Relaxed structures: PbSe

The amount of Ag in PbSe was varied, by putting it in place of one Pb atom in cells of 32, 16 and 8 atoms. In each cell the atoms and the lattice relaxed.

Ag substituting for Pb in PbSe (Fm-3m), 6.25% Ag, relaxed in PBE (VASP):
{"group": "Im-3m", "cell": {"a": 12.347}, "sites": [["Ag", "2a", 0, 0, 0], ["Pb", "6b", 0, 0, 0.5], ["Pb", "24h", 0, 0.2482, 0.2482], ["Se", "8c", 0.25, 0.25, 0.25], ["Se", "12d", 0, 0.25, 0.5], ["Se", "12e", 0, 0, 0.243]]}

Ag substituting for Pb in PbSe (Fm-3m), 12.5% Ag, relaxed in PBE (VASP):
{"group": "Fm-3m", "cell": {"a": 12.261}, "sites": [["Ag", "4a", 0, 0, 0], ["Pb", "4b", 0, 0, 0.5], ["Pb", "24d", 0, 0.25, 0.25], ["Se", "8c", 0.25, 0.25, 0.25], ["Se", "24e", 0, 0, 0.2434]]}

Ag substituting for Pb in PbSe (Fm-3m), 25% Ag, relaxed in PBE (VASP):
{"group": "Pm-3m", "cell": {"a": 6.057}, "sites": [["Ag", "1a", 0, 0, 0], ["Pb", "3c", 0, 0.5, 0.5], ["Se", "1b", 0.5, 0.5, 0.5], ["Se", "3d", 0, 0, 0.5]]}
